Relaxed structures: Sr3Pb5O8

In Sr3Pb5O8, every Sr atom was replaced by Ge, Cd or Sn. Each began in the structure of Sr3Pb5O8, and the atoms and the lattice relaxed within its symmetry.

Sr3Pb5O8 (Cm), relaxed in HSE06 (VASP):
{"group": "Cm", "cell": {"a": 10.622, "b": 9.993, "c": 7.618, "beta": 133.45}, "sites": [["O", "2a", 0.1608, 0.5, 0.2196], ["O", "2a", 0.1784, 0.5, 0.7868], ["O", "2a", 0.1813, 0, 0.2321], ["O", "2a", 0.2027, 0, 0.8093], ["O", "4b", 0.3103, 0.2461, 0.14], ["O", "4b", 0.4185, 0.2534, 0.8487], ["Pb", "2a", 0.3681, 0.5, 0.2039], ["Pb", "4b", 0.1579, 0.2378, 0.2422], ["Pb", "4b", 0.166, 0.2377, 0.7513], ["Sr", "2a", 0.4161, 0, 0.7591], ["Sr", "2a", 0.4187, 0, 0.2479], ["Sr", "2a", 0.4267, 0.5, 0.7768]]}

Sr3Pb5O8 (Cm), relaxed in PBEsol (VASP):
{"group": "Cm", "cell": {"a": 10.447, "b": 10.034, "c": 7.462, "beta": 133.9}, "sites": [["O", "2a", 0.1652, 0.5, 0.2381], ["O", "2a", 0.1716, 0.5, 0.7721], ["O", "2a", 0.1812, 0, 0.2453], ["O", "2a", 0.1909, 0, 0.798], ["O", "4b", 0.324, 0.246, 0.1535], ["O", "4b", 0.4174, 0.2517, 0.8333], ["Pb", "2a", 0.3787, 0.5, 0.2146], ["Pb", "4b", 0.158, 0.2413, 0.247], ["Pb", "4b", 0.1596, 0.2403, 0.7443], ["Sr", "2a", 0.4115, 0, 0.7538], ["Sr", "2a", 0.419, 0, 0.2535], ["Sr", "2a", 0.4223, 0.5, 0.7682]]}

Sr3Pb5O8 (Cm), relaxed in r2SCAN (VASP):
{"group": "Cm", "cell": {"a": 10.567, "b": 10.04, "c": 7.568, "beta": 133.65}, "sites": [["O", "2a", 0.1632, 0.5, 0.228], ["O", "2a", 0.1751, 0.5, 0.7789], ["O", "2a", 0.1831, 0, 0.2399], ["O", "2a", 0.1979, 0, 0.8058], ["O", "4b", 0.3151, 0.2465, 0.1445], ["O", "4b", 0.4182, 0.2526, 0.8434], ["Pb", "2a", 0.3724, 0.5, 0.2071], ["Pb", "4b", 0.158, 0.2396, 0.2451], ["Pb", "4b", 0.1624, 0.2389, 0.7475], ["Sr", "2a", 0.4123, 0, 0.7538], ["Sr", "2a", 0.4212, 0, 0.2529], ["Sr", "2a", 0.4259, 0.5, 0.7725]]}

Pb5Ge3O8 (Cm), unstable to distortion according to a learned potential, relaxed in HSE06 (VASP):
{"group": "Cm", "cell": {"a": 10.84, "b": 9.126, "c": 7.917, "beta": 130.75}, "sites": [["Ge", "2a", 0.3447, 0, 0.1833], ["Ge", "2a", 0.4162, 0, 0.8153], ["Ge", "2a", 0.4203, 0.5, 0.8014], ["O", "2a", 0.1214, 0.5, 0.1044], ["O", "2a", 0.1291, 0, 0.0866], ["O", "2a", 0.2848, 0, 0.8985], ["O", "2a", 0.2961, 0.5, 0.8898], ["O", "4b", 0.2964, 0.247, 0.1314], ["O", "4b", 0.4211, 0.2495, 0.8649], ["Pb", "2a", 0.386, 0.5, 0.2407], ["Pb", "4b", 0.139, 0.2517, 0.225], ["Pb", "4b", 0.1734, 0.2583, 0.7688]]}

Pb5Ge3O8 (Cm), unstable to distortion according to a learned potential, relaxed in PBEsol (VASP):
{"group": "Cm", "cell": {"a": 10.619, "b": 9.033, "c": 7.541, "beta": 131.21}, "sites": [["Ge", "2a", 0.3541, 0, 0.1992], ["Ge", "2a", 0.4105, 0, 0.7953], ["Ge", "2a", 0.4183, 0.5, 0.7879], ["O", "2a", 0.1227, 0.5, 0.1054], ["O", "2a", 0.132, 0, 0.0974], ["O", "2a", 0.2789, 0, 0.8869], ["O", "2a", 0.2908, 0.5, 0.8806], ["O", "4b", 0.3072, 0.2442, 0.1496], ["O", "4b", 0.418, 0.2509, 0.8473], ["Pb", "2a", 0.3979, 0.5, 0.2631], ["Pb", "4b", 0.139, 0.2527, 0.239], ["Pb", "4b", 0.1624, 0.2601, 0.7562]]}

Pb5Ge3O8 (Cm), unstable to distortion according to a learned potential, relaxed in r2SCAN (VASP):
{"group": "Cm", "cell": {"a": 10.716, "b": 9.113, "c": 7.826, "beta": 131.31}, "sites": [["Ge", "2a", 0.35, 0, 0.189], ["Ge", "2a", 0.4129, 0, 0.8079], ["Ge", "2a", 0.4182, 0.5, 0.7963], ["O", "2a", 0.1229, 0.5, 0.1054], ["O", "2a", 0.131, 0, 0.0916], ["O", "2a", 0.2813, 0, 0.8936], ["O", "2a", 0.2925, 0.5, 0.8857], ["O", "4b", 0.3021, 0.2454, 0.1374], ["O", "4b", 0.4194, 0.2498, 0.8589], ["Pb", "2a", 0.3934, 0.5, 0.2489], ["Pb", "4b", 0.1412, 0.2522, 0.2323], ["Pb", "4b", 0.1655, 0.259, 0.7623]]}

Cd3Pb5O8 (Cm), unstable to distortion according to a learned potential, relaxed in PBEsol (VASP):
{"group": "Cm", "cell": {"a": 10.054, "b": 9.58, "c": 7.305, "beta": 128.35}, "sites": [["Cd", "2a", 0.1356, 0.5, 0.2739], ["Cd", "2a", 0.1456, 0.5, 0.7881], ["Cd", "2a", 0.2209, 0, 0.3079], ["O", "2a", 0.289, 0.5, 0.6563], ["O", "2a", 0.2925, 0.5, 0.1723], ["O", "2a", 0.384, 0, 0.1724], ["O", "2a", 0.3852, 0, 0.6977], ["O", "4b", 0.1335, 0.2104, 0.1757], ["O", "4b", 0.2491, 0.2578, 0.8688], ["Pb", "2a", 0.1987, 0, 0.7809], ["Pb", "4b", 0.3981, 0.2707, 0.2548], ["Pb", "4b", 0.4229, 0.281, 0.7759]]}

Cd3Pb5O8 (Cm), unstable to distortion according to a learned potential, relaxed in r2SCAN (VASP):
{"group": "Cm", "cell": {"a": 10.174, "b": 9.649, "c": 7.368, "beta": 128.24}, "sites": [["Cd", "2a", 0.1345, 0.5, 0.2759], ["Cd", "2a", 0.1438, 0.5, 0.7877], ["Cd", "2a", 0.2237, 0, 0.3102], ["O", "2a", 0.2862, 0.5, 0.6565], ["O", "2a", 0.2867, 0.5, 0.1688], ["O", "2a", 0.3849, 0, 0.1726], ["O", "2a", 0.3854, 0, 0.6976], ["O", "4b", 0.1357, 0.2082, 0.1713], ["O", "4b", 0.2538, 0.2582, 0.8724], ["Pb", "2a", 0.2041, 0, 0.7861], ["Pb", "4b", 0.3928, 0.2723, 0.2511], ["Pb", "4b", 0.4222, 0.2836, 0.7775]]}

Sn3Pb5O8 (Cm), unstable to distortion according to a learned potential, relaxed in PBEsol (VASP):
{"group": "Cm", "cell": {"a": 11.095, "b": 9.118, "c": 7.805, "beta": 131.75}, "sites": [["O", "2a", 0.1318, 0.5, 0.1107], ["O", "2a", 0.1358, 0, 0.1139], ["O", "2a", 0.2741, 0, 0.8787], ["O", "2a", 0.2809, 0.5, 0.8787], ["O", "4b", 0.3001, 0.2458, 0.145], ["O", "4b", 0.4153, 0.2507, 0.8547], ["Pb", "2a", 0.3904, 0.5, 0.2496], ["Pb", "4b", 0.1413, 0.2531, 0.2343], ["Pb", "4b", 0.1697, 0.2564, 0.7652], ["Sn", "2a", 0.3715, 0, 0.223], ["Sn", "2a", 0.4072, 0, 0.773], ["Sn", "2a", 0.4138, 0.5, 0.7739]]}

Sn3Pb5O8 (Cm), unstable to distortion according to a learned potential, relaxed in r2SCAN (VASP):
{"group": "Cm", "cell": {"a": 11.263, "b": 9.157, "c": 8.073, "beta": 131.55}, "sites": [["O", "2a", 0.1308, 0.5, 0.1063], ["O", "2a", 0.1342, 0, 0.1077], ["O", "2a", 0.2792, 0, 0.8875], ["O", "2a", 0.2841, 0.5, 0.8849], ["O", "4b", 0.2944, 0.2456, 0.1338], ["O", "4b", 0.4177, 0.2505, 0.865], ["Pb", "2a", 0.3842, 0.5, 0.2373], ["Pb", "4b", 0.1414, 0.2529, 0.2266], ["Pb", "4b", 0.1745, 0.2554, 0.7725], ["Sn", "2a", 0.3657, 0, 0.2133], ["Sn", "2a", 0.4093, 0, 0.7839], ["Sn", "2a", 0.4149, 0.5, 0.7834]]}

Cd3Pb5O8 (Cm), held on the lattice of Sr3Pb5O8, relaxed in HSE06 (VASP):
{"group": "Cm", "cell": {"a": 10.625, "b": 9.991, "c": 7.62, "beta": 133.43}, "sites": [["Cd", "2a", 0.3289, 0.5, 0.6919], ["Cd", "2a", 0.4115, 0, 0.204], ["Cd", "2a", 0.4137, 0, 0.7161], ["O", "2a", 0.1608, 0.5, 0.8256], ["O", "2a", 0.1717, 0.5, 0.298], ["O", "2a", 0.2669, 0, 0.3194], ["O", "2a", 0.2675, 0, 0.8116], ["O", "4b", 0.3093, 0.2374, 0.1358], ["O", "4b", 0.4102, 0.3004, 0.8376], ["Pb", "2a", 0.3505, 0.5, 0.223], ["Pb", "4b", 0.1544, 0.2132, 0.2311], ["Pb", "4b", 0.1696, 0.23, 0.7506]]}

Cd3Pb5O8 (Cm), held on the lattice of Sr3Pb5O8, relaxed in PBEsol (VASP):
{"group": "Cm", "cell": {"a": 10.448, "b": 10.033, "c": 7.463, "beta": 133.9}, "sites": [["Cd", "2a", 0.3335, 0.5, 0.6985], ["Cd", "2a", 0.4098, 0, 0.2093], ["Cd", "2a", 0.417, 0, 0.7267], ["O", "2a", 0.1621, 0.5, 0.8153], ["O", "2a", 0.1688, 0.5, 0.2875], ["O", "2a", 0.2566, 0, 0.8043], ["O", "2a", 0.257, 0, 0.3153], ["O", "4b", 0.3221, 0.2392, 0.1513], ["O", "4b", 0.4084, 0.2954, 0.822], ["Pb", "2a", 0.3626, 0.5, 0.2334], ["Pb", "4b", 0.1539, 0.2187, 0.2375], ["Pb", "4b", 0.1611, 0.232, 0.7441]]}

Cd3Pb5O8 (Cm), held on the lattice of Sr3Pb5O8, relaxed in r2SCAN (VASP):
{"group": "Cm", "cell": {"a": 10.568, "b": 10.04, "c": 7.568, "beta": 133.65}, "sites": [["Cd", "2a", 0.3308, 0.5, 0.6959], ["Cd", "2a", 0.4113, 0, 0.2082], ["Cd", "2a", 0.4167, 0, 0.7234], ["O", "2a", 0.1623, 0.5, 0.8192], ["O", "2a", 0.171, 0.5, 0.2925], ["O", "2a", 0.263, 0, 0.319], ["O", "2a", 0.2634, 0, 0.8102], ["O", "4b", 0.3146, 0.2382, 0.142], ["O", "4b", 0.4089, 0.297, 0.8293], ["Pb", "2a", 0.3568, 0.5, 0.227], ["Pb", "4b", 0.1538, 0.2162, 0.2342], ["Pb", "4b", 0.1644, 0.2303, 0.7468]]}
